Orthorhombic TiMoSiGe from first principles

The starting structure is that of TiSi (Pmm2), with 1/2 of the Si replaced by Ge and 1/2 of the Ti replaced by Mo in one ordered arrangement.

Method
Our DFT code relaxed the cell in PBEsol, with our DFT code's soft PAW datasets, plane waves to 420 eV, Gaussian smearing of 0.1 eV. A copy was also relaxed with the hybrid HSE06 (our DFT code).

Computing times, on virtual CPUs of a shared AMD EPYC server
Method | k-points | One run
PBEsol (our DFT code) | 13×5×7 | 65 s on 1 CPU
r2SCAN (our DFT code) | 13×5×7 | 1.7 min on 1 CPU
OFR2 (VASP) | 13×5×7 | not given
HSE06 (our DFT code) | 11×4×6 | 79 s on 4 CPUs
One run is the wall time to compute the 8-atom cell from scratch, at fixed geometry with those k-points, plus any analysis of its bands, orbitals and charges, which differs between methods.

The resistivity is only the part that phonons cause in a perfect, ordered crystal, by the Boltzmann equation with harmonic phonons and no thermal expansion. In tests, half of 74 compounds measured 1.1 to 2 times r2SCAN's value, or 1.2 to 2.1 times PBEsol's, in part from their defects. A quarter measured more, carbides often several times as much, and a few about a third less than was computed. The mean over directions is the inverse of the mean conductivity, and is near a polycrystal's value. HSE06 tends to make a metal's bands too wide and its moments too large, so a GGA is often nearer to measurement.

Structure
The crystal is orthorhombic (Pmm2). Its primitive cell in fractional coordinates:
a, b, c = 2.965, 7.91, 5.134 Å; α, β, γ = 90°, 90°, 90°
Si 0.5 0.2401 0.1346
Si 0.5 0.7599 0.1346
Ti 0 0.5 0.9739
Ti 0.5 0.5 0.46
Ge 0 0.7535 0.6341
Ge 0 0.2465 0.6341
Mo 0.5 0 0.4647
Mo 0 0 0.9702

Properties
Property | Method and value
Formation energy (eV/atom) | PBEsol gives −0.373, HSE06 gives −0.300
Volume per atom (Å³) | PBEsol gives 15.05, HSE06 gives 15.20
Resistivity from phonons at 300 K (mean over directions), in μΩ cm | PBEsol gives 20.0
Bulk modulus (GPa) | PBEsol gives 167

It has no band gap in PBEsol, and the states at the Fermi level are mainly Ti d and Mo d. It has none in HSE06 either.

Stability
At 0 K, PBEsol finds no imaginary vibration in a supercell of 128 atoms, though the machine-learned potential PET-OMAD-S finds a vibration that is very soft or unstable.